Orthorhombic Li2BaPH from first principles

Li2BaPH was modelled from Li2SrAsH (Cmcm) by replacing As by P, then replacing Sr by Ba.

The geometry is from r2SCAN (VASP, 520 eV cutoff) under symmetry constraints. Single-point runs followed with G0W0@HSE06 (VASP). Values from PBEsol (VASP) and the machine-learned potential SevenNet-0 follow a separate relaxation.

Computing times, on virtual CPUs of a shared Intel Xeon server
Method | k-points | One run
r2SCAN (VASP) | 8×8×4 | not given
r2SCAN (GPAW) | 8×8×4 | 4.4 min on 4 CPUs
PBEsol (VASP) | 8×8×4 | not given
r2SCAN+rVV10 (VASP) | 8×8×4 | not given
HLE17 (VASP) | 8×8×4 | not given
HSE06 (VASP) | 8×8×4 | not given
HSEsol (VASP) | 4×4×2 | not given
G0W0@HSE06 (VASP) | 4×4×2 | not given
evGW0@r2SCAN (VASP) | 4×4×2 | not given
SevenNet-0 | n/a | under 1 s on 1 CPU
One run is the wall time to compute the 10-atom cell from scratch, at fixed geometry with those k-points, plus any analysis of its bands, orbitals and charges, which differs between methods. HSE06 (VASP) takes its exact exchange from every second k-point along each axis.

The G0W0@HSE06 gap is rough, as its basis and k-mesh aren't fully converged. The formation energy's elemental references include orthorhombic P.

Orthorhombic, Cmcm (No. 63), with a = 4.284 Å, b = 11.515 Å, c = 7.168 Å
H 4a (0, 0, 0)
Li 8f (0, 0.1693, 0.565)
P 4c (0, 0.2867, 1/4)
Ba 4c (0, 0.5669, 1/4)

Ba has 4 H at 2.90 Å; Li has 1 H at 2.01 and 3 P at 2.57 to 2.63 Å.

At 0 K, SevenNet-0 finds no imaginary vibration in a supercell of 80 atoms.

Band gap (eV): r2SCAN gives 1.59, G0W0@HSE06 gives 2.44, PBEsol gives 1.18
Formation energy (eV/atom): r2SCAN gives −0.893, PBEsol gives −0.785, SevenNet-0 gives −0.748
Volume per atom (Å³): r2SCAN gives 17.68, PBEsol gives 17.08, SevenNet-0 gives 18.48
Bulk modulus (GPa): SevenNet-0 gives 37
Harmonic-mean electron mass (m_e): r2SCAN gives 0.428, PBEsol gives 0.398
Harmonic-mean hole mass (m_e): r2SCAN gives 0.44, PBEsol gives 0.39

In r2SCAN the gap is direct; the valence edge is mainly P p; the conduction edge is mainly Ba d. The self-consistent evGW0@r2SCAN in the program VASP gives a band gap of 2.37 eV.